Relaxed structures: MgVO3

In MgVO3, one Mg atom in 6 was replaced by Mn, In or Sb. All runs used one cell of 30 atoms, in which the atoms and the lattice relaxed.

Mn substituting for Mg in MgVO3 (Cmcm), 1 in 6, spin-polarized, relaxed in HSE06:
30
Lattice="-5.2733 0 5.2243 2.6361 -5.07 5.2238 2.6361 5.07 5.2238" pbc="T T T"
O -1.381 0 1.376
Mg -0.009 0.765 2.682
O -3.861 -0.055 4
O -1.379 -0.017 3.983
O 1.382 0.033 3.992
O 0 -2.734 5.291
Mg 0 -0.774 5.291
V -2.629 0.712 5.276
V 2.629 0.712 5.305
Mg 2.643 4.297 5.304
O 2.646 2.347 5.352
O -3.886 0.045 6.596
O -1.383 0.033 6.59
O 1.379 -0.017 6.598
O 2.595 -2.362 7.914
O -2.637 -2.274 7.903
V 2.614 -0.731 7.906
V -2.637 -0.641 7.903
Mg 0.008 0.765 7.899
O 0.04 2.708 7.891
V 0.021 4.339 7.899
O -1.388 0.045 9.21
O 1.38 0 9.205
O 3.865 -0.048 9.228
O -0.011 -2.723 10.453
Mg -0.007 -0.773 10.501
V 2.636 0.696 10.515
O -1.413 -0.055 11.806
O 1.407 -0.048 11.802
Mn -0.001 0.826 13.127

Mn substituting for Mg in MgVO3 (Cmcm), 1 in 6, spin-polarized, relaxed in PBEsol:
30
Lattice="-5.2456 0 5.2204 2.6231 -5.0856 5.2207 2.6231 5.0856 5.2207" pbc="T T T"
Mg -0.004 0.772 2.676
O -3.855 -0.024 3.984
O -1.379 -0.01 3.981
O 1.377 0.017 3.985
O 0 -2.726 5.287
Mg 0 -0.779 5.287
V -2.618 0.712 5.281
V 2.618 0.712 5.293
O 2.63 2.363 5.317
Mg 2.627 4.306 5.29
O -3.865 0.018 6.588
O -1.377 0.017 6.59
O 1.38 -0.01 6.594
O 1.243 5.081 6.59
O 2.602 -2.37 7.903
O -2.623 -2.341 7.898
V -2.623 -0.679 7.898
V 2.61 -0.722 7.9
Mg 0.004 0.772 7.899
O 0.021 2.715 7.893
V 0.013 4.364 7.896
O -1.381 0.018 9.207
O 1.381 -0.005 9.205
O 3.859 -0.019 9.206
O -0.007 -2.723 10.479
Mg -0.003 -0.78 10.506
V 2.623 0.706 10.508
O -1.39 -0.024 11.811
O 1.387 -0.019 11.81
Mn 0 0.835 13.118

Mn substituting for Mg in MgVO3 (Cmcm), 1 in 6, spin-polarized, relaxed in r2SCAN:
30
Lattice="-5.2651 0 5.232 2.6322 -5.0764 5.2316 2.6322 5.0764 5.2316" pbc="T T T"
O -1.378 -0.002 1.377
Mg -0.007 0.759 2.685
O -3.865 -0.044 4.001
O -1.377 -0.016 3.989
O 1.377 0.028 3.997
O 0 -2.717 5.299
Mg 0 -0.768 5.299
V -2.626 0.717 5.287
V 2.626 0.717 5.311
Mg 2.638 4.308 5.31
O 2.642 2.367 5.352
O -3.883 0.036 6.604
O -1.378 0.028 6.601
O 1.377 -0.016 6.609
O 2.599 -2.379 7.925
O -2.633 -2.314 7.915
V -2.633 -0.66 7.915
V 2.614 -0.733 7.918
Mg 0.007 0.759 7.912
O 0.033 2.698 7.904
V 0.018 4.343 7.911
O -1.382 0.036 9.225
O 1.378 -0.002 9.221
O 3.869 -0.037 9.236
O -0.011 -2.71 10.477
Mg -0.006 -0.768 10.519
V 2.632 0.706 10.53
O -1.401 -0.044 11.829
O 1.395 -0.037 11.825
Mn -0.001 0.823 13.146

Mn substituting for Mg in MgVO3 (Cmcm), 1 in 6, spin-polarized, relaxed in r2SCAN+rVV10:
30
Lattice="-5.2503 0 5.2184 2.625 -5.0696 5.2182 2.625 5.0696 5.2182" pbc="T T T"
O -1.374 -0.001 1.373
Mg -0.008 0.757 2.678
O -3.856 -0.047 3.99
O -1.373 -0.017 3.978
O 1.372 0.03 3.987
O 0 -2.708 5.285
Mg 0 -0.766 5.285
V -2.62 0.718 5.271
V 2.62 0.718 5.299
O 2.638 2.367 5.345
Mg 2.631 4.302 5.297
O -3.874 0.037 6.587
O -1.373 0.03 6.583
O 1.373 -0.017 6.592
O 2.591 -2.381 7.908
O -2.625 -2.314 7.894
V -2.625 -0.659 7.894
V 2.607 -0.735 7.899
Mg 0.007 0.757 7.892
O 0.033 2.689 7.881
V 0.017 4.334 7.89
O -1.377 0.037 9.202
O 1.374 -0.001 9.197
O 3.86 -0.037 9.212
O -0.013 -2.702 10.443
Mg -0.006 -0.767 10.492
V 2.625 0.707 10.503
O -1.395 -0.047 11.799
O 1.39 -0.037 11.795
Mn 0 0.823 13.113

In substituting for Mg in MgVO3 (Cmcm), 1 in 6, spin-polarized, relaxed in HSE06:
30
Lattice="-5.2922 0 5.243 2.6443 -5.1386 5.2413 2.6443 5.1386 5.2413" pbc="T T T"
Mg -0.03 0.784 2.699
O -1.378 -0.06 3.992
O 1.371 0.12 4.027
O -0.001 -2.818 5.309
Mg -0.001 -0.812 5.309
V -2.629 0.727 5.265
V 2.627 0.727 5.353
Mg 2.67 4.319 5.371
O 2.682 2.361 5.503
O 1.375 -0.06 6.626
O -3.908 0.146 6.605
O -1.374 0.12 6.591
O 1.26 5.123 6.631
O -2.647 -2.133 7.93
V 2.592 -0.788 7.936
V -2.647 -0.487 7.93
Mg 0.028 0.784 7.919
O 0.111 2.724 7.901
V 0.05 4.35 7.923
O 2.53 -2.414 7.958
O 1.382 -0.016 9.228
O 3.863 -0.128 9.282
O -1.386 0.146 9.255
O -1.208 4.994 9.27
O -0.04 -2.778 10.356
Mg -0.028 -0.82 10.488
V 2.643 0.67 10.55
O -1.442 -0.144 11.832
O 1.423 -0.128 11.819
In -0.003 0.909 13.172

In substituting for Mg in MgVO3 (Cmcm), 1 in 6, spin-polarized, relaxed in PBEsol:
30
Lattice="-5.2789 0 5.2433 2.6359 -5.1578 5.2398 2.6359 5.1578 5.2398" pbc="T T T"
Mg -0.033 0.794 2.697
O -3.842 -0.136 4.029
O -1.375 -0.061 3.995
O 1.371 0.113 4.015
O -0.002 -2.815 5.308
Mg -0.002 -0.829 5.308
V -2.619 0.728 5.267
V 2.614 0.728 5.349
Mg 2.661 4.328 5.365
O 2.679 2.378 5.513
O 1.37 -0.061 6.621
O -3.89 0.14 6.61
O -1.375 0.113 6.601
O 1.254 5.142 6.627
O -2.642 -2.165 7.93
V 2.587 -0.783 7.934
V -2.642 -0.505 7.93
Mg 0.028 0.794 7.919
O 0.1 2.733 7.898
V 0.045 4.375 7.922
O 2.531 -2.425 7.958
O 1.377 -0.016 9.229
O -1.394 0.14 9.25
O 3.852 -0.117 9.273
O -0.047 -2.78 10.343
Mg -0.03 -0.83 10.491
V 2.634 0.674 10.548
O -1.442 -0.136 11.83
O 1.415 -0.117 11.823
In -0.006 0.912 13.17

In substituting for Mg in MgVO3 (Cmcm), 1 in 6, spin-polarized, relaxed in r2SCAN:
30
Lattice="-5.2929 0 5.2587 2.6431 -5.1331 5.2554 2.6431 5.1331 5.2554" pbc="T T T"
Mg -0.029 0.772 2.704
O -3.864 -0.118 4.035
O -1.378 -0.057 4.004
O 1.368 0.105 4.025
O -0.002 -2.782 5.324
Mg -0.002 -0.806 5.324
V -2.626 0.73 5.288
V 2.622 0.73 5.359
Mg 2.667 4.323 5.382
O 2.686 2.381 5.514
O 1.374 -0.057 6.643
O -3.906 0.127 6.628
O -1.372 0.105 6.622
O 1.259 5.113 6.647
Mg 0.024 0.772 7.944
O 0.093 2.71 7.929
V 0.043 4.35 7.947
O 2.546 -2.424 7.974
O -2.649 -2.193 7.953
V 2.595 -0.783 7.956
V -2.649 -0.52 7.953
O 3.876 -0.102 9.293
O 1.38 -0.02 9.256
O -1.391 0.127 9.278
O -0.047 -2.752 10.388
Mg -0.029 -0.81 10.521
V 2.641 0.68 10.579
O -1.433 -0.118 11.871
O 1.406 -0.102 11.865
In -0.006 0.885 13.208

In substituting for Mg in MgVO3 (Cmcm), 1 in 6, spin-polarized, relaxed in r2SCAN+rVV10:
30
Lattice="-5.2767 0 5.2436 2.6352 -5.1268 5.2404 2.6352 5.1268 5.2404" pbc="T T T"
Mg -0.031 0.77 2.696
O -3.855 -0.124 4.022
O -1.374 -0.062 3.992
O 1.363 0.11 4.016
O -0.002 -2.776 5.309
Mg -0.002 -0.806 5.309
V -2.619 0.731 5.268
V 2.615 0.731 5.349
Mg 2.66 4.316 5.367
O 2.683 2.381 5.517
O 1.369 -0.062 6.625
O -3.896 0.134 6.608
O -1.367 0.11 6.601
O 1.255 5.107 6.628
O -2.64 -2.184 7.93
V 2.589 -0.788 7.936
V -2.64 -0.512 7.93
Mg 0.027 0.77 7.921
O 0.097 2.7 7.9
V 0.042 4.339 7.922
O 2.534 -2.427 7.958
O 1.375 -0.02 9.23
O 3.867 -0.105 9.268
O -1.385 0.134 9.253
O -0.052 -2.746 10.341
Mg -0.029 -0.81 10.49
V 2.633 0.681 10.549
O -1.426 -0.124 11.839
O 1.399 -0.105 11.83
In -0.005 0.891 13.171

Sb substituting for Mg in MgVO3 (Cmcm), 1 in 6, spin-polarized, relaxed in HSE06:
30
Lattice="-5.2614 -0.1311 5.2383 2.5003 -5.0035 5.2417 2.7752 5.1462 5.25" pbc="T T T"
Mg -0.026 0.657 2.721
O -1.474 -0.11 3.997
O 1.34 -0.018 4.067
O 0.045 -2.789 5.054
V -2.64 0.685 5.325
Mg -0.022 -0.826 5.364
V 2.572 0.727 5.379
Mg 2.738 4.303 5.355
O 2.678 2.365 5.549
O -3.88 -0.14 6.577
O -1.339 0.137 6.551
O 1.335 -0.026 6.675
O 1.321 5.079 6.656
O -1.634 -2.287 7.69
O 2.479 -2.407 7.949
V -2.543 -0.668 7.933
Mg -0.019 0.811 7.928
O -0.017 2.787 7.943
V 0.072 4.409 7.937
V 2.567 -0.776 7.954
O -1.503 -4.956 9.197
O 3.786 -0.178 9.328
O 1.347 0.019 9.268
O -1.394 0.133 9.268
O -0.131 -2.691 10.541
Mg -0.064 -0.752 10.511
V 2.634 0.743 10.498
O -1.487 -0.257 11.835
O 1.27 0.192 11.882
Sb 0.042 1.273 13.161

Sb substituting for Mg in MgVO3 (Cmcm), 1 in 6, spin-polarized, relaxed in PBEsol:
30
Lattice="-5.2447 -0.2245 5.1951 2.4192 -5.019 5.2142 2.8672 5.2486 5.218" pbc="T T T"
Mg -0.015 0.654 2.662
O -1.425 -0.13 3.966
O 1.408 0.019 3.991
O -0.051 -2.828 5.076
V -2.637 0.657 5.237
Mg 0.008 -0.847 5.288
V 2.585 0.773 5.357
O 2.702 2.42 5.576
O -3.823 -0.22 6.511
O -1.326 0.167 6.538
O 1.337 -0.041 6.605
O 1.457 5.139 6.591
O -1.953 -2.246 7.809
O 2.452 -2.431 7.913
V 2.567 -0.786 7.903
V -2.452 -0.619 7.866
Mg 0.051 0.863 7.888
O 0.077 2.809 7.892
V 0.194 4.452 7.873
O -1.55 -5.062 9.124
O 3.815 -0.146 9.224
O 1.382 0.023 9.207
O -1.329 0.157 9.208
O -0.213 -2.717 10.397
V 2.658 0.77 10.45
Mg 0.002 -0.767 10.476
Mg -2.361 4.139 10.484
O -1.476 -0.335 11.769
O 1.34 0.194 11.812
Sb -0.136 1.253 13.106

Sb substituting for Mg in MgVO3 (Cmcm), 1 in 6, spin-polarized, relaxed in r2SCAN:
30
Lattice="-5.2418 -0.1256 5.2305 2.5019 -5.003 5.2398 2.7765 5.1574 5.2596" pbc="T T T"
Mg -0.022 0.647 2.728
O -1.466 -0.11 4.003
O 1.34 -0.023 4.07
O 0.076 -2.778 5.02
V -2.631 0.701 5.325
Mg -0.021 -0.832 5.373
V 2.571 0.733 5.381
Mg 2.747 4.317 5.361
O 2.681 2.385 5.55
O -3.857 -0.144 6.583
O -1.323 0.163 6.556
O 1.339 -0.031 6.679
O 1.332 5.091 6.668
O -1.582 -2.277 7.587
V -2.523 -0.682 7.926
Mg -0.006 0.818 7.933
O 2.491 -2.42 7.951
V 2.576 -0.775 7.964
O -0.025 2.785 7.964
V 0.073 4.423 7.95
O -1.498 -4.939 9.198
O 3.795 -0.178 9.333
O 1.353 0.029 9.272
O -1.382 0.116 9.265
O -0.141 -2.66 10.525
Mg -0.04 -0.731 10.53
V 2.647 0.758 10.505
O -1.454 -0.217 11.853
O 1.275 0.206 11.89
Sb 0.045 1.321 13.165

Sb substituting for Mg in MgVO3 (Cmcm), 1 in 6, spin-polarized, relaxed in r2SCAN+rVV10:
30
Lattice="-5.1957 -0.108 5.185 2.5249 -4.9867 5.223 2.7789 5.1449 5.2578" pbc="T T T"
Mg -0.008 0.639 2.728
O -1.446 -0.116 3.993
O 1.351 -0.026 4.062
O 0.141 -2.763 4.958
V -2.603 0.721 5.295
Mg -0.012 -0.841 5.372
V 2.577 0.729 5.371
Mg 2.754 4.308 5.359
O 2.673 2.381 5.531
O -3.812 -0.144 6.543
O -1.29 0.215 6.531
O 1.362 -0.051 6.663
O 1.351 5.094 6.659
O -1.523 -2.248 7.444
O 2.53 -2.418 7.934
V -2.473 -0.681 7.877
Mg 0.033 0.828 7.907
O -0.005 2.784 7.948
V 0.093 4.421 7.933
V 2.606 -0.772 7.951
O -1.445 -4.893 9.151
O -1.333 0.101 9.225
O 1.394 0.05 9.244
O 3.83 -0.183 9.313
O -0.116 -2.625 10.463
Mg 0.014 -0.708 10.501
V 2.692 0.77 10.475
O -1.382 -0.157 11.819
O 1.323 0.214 11.854
Sb 0.095 1.354 13.112
